Tetragonal Ti3CuAl2 from first principles

The starting structure is that of TiAl (P4/mmm), with 1/3 of the Al replaced by Cu in one ordered arrangement.

The DFT code relaxed the cell in PBEsol, with the DFT code's soft PAW datasets, plane waves to 420 eV, Gaussian smearing of 0.1 eV. A copy was also relaxed with the hybrid HSE06.

Computing times, on virtual CPUs of a shared AMD EPYC server
Method | k-points | One run
PBEsol | 12×12×3 | 31 s on 1 CPU
r2SCAN+SOC | 12×12×3 | 88 s on 2 CPUs
HSE06 | 10×10×3 | 58 s on 2 CPUs
HSE12 | 10×10×3 | 74 s on 2 CPUs
PBEsol+DMFT (w2dynamics) | 18×18×4 | not given
One run is the wall time to compute the 6-atom cell from scratch, at fixed geometry with those k-points, plus any analysis of its bands, orbitals and charges, which differs between methods. DMFT's k-points and times are for primitive cells, which can have fewer atoms, and one run covers its bands and all the iterations of its loop.

The plasma energy is the unscreened one, from the bands' slopes on the Fermi surface, which was sampled on a fine grid of its own, and not on the k-mesh. It is not the plasmon's energy, which is shifted by transitions between bands. Among metals that have been measured, Drude fits to optical data mostly come within 10% of such values for simple and noble metals. They are up to about 40% lower for transition metals and their compounds, and lower still for strongly correlated ones. The mean over directions is a root mean square. The resistivity is only the part that phonons cause in a perfect, ordered crystal, by the Boltzmann equation with harmonic phonons and no thermal expansion. In tests, half of 74 compounds measured 1.1 to 2 times r2SCAN's value, or 1.2 to 2.1 times PBEsol's, in part from their defects. A quarter measured more, carbides often several times as much, and a few about a third less than was computed. The mean over directions is the inverse of the mean conductivity, and is near a polycrystal's value. HSE06 tends to make a metal's bands too wide and its moments too large, so a GGA is often nearer to measurement.

The crystal is tetragonal (P4/mmm). Its primitive cell in JSON:
{"lattice_angstrom": [[2.7877, 0.0, 0.0], [0.0, 2.7877, 0.0], [0.0, 0.0, 11.6245]], "species": ["Al", "Al", "Ti", "Ti", "Ti", "Cu"], "fractional": [[0.0, 0.0, 0.326], [0.0, 0.0, 0.674], [0.5, 0.5, 0.1547], [0.5, 0.5, 0.5], [0.5, 0.5, 0.8453], [0.0, 0.0, 0.0]]}

At 0 K, PBEsol finds no imaginary vibration in a supercell of 300 atoms.

Property | PBEsol | HSE06
Formation energy (eV/atom) | −0.314 | −0.295
Volume per atom (Å³) | 15.06 | 15.40
Resistivity from phonons at 300 K (mean over directions), in μΩ cm | 27.4 | n/a
Drude plasma energy (mean over directions), in eV | 3.67 | n/a

It has no band gap in PBEsol, and the states at the Fermi level are mainly Ti d. It has none in HSE06 or HSE12 either. Dynamical mean-field theory (PBEsol+DMFT in w2dynamics; U = 3.7 eV and J = 0.57 eV on Ti d) describes the paramagnet at 600 K. Such results depend on U and J. The paramagnet is a Fermi liquid. It has a mass enhancement of 1.3 and no large unscreened d moment.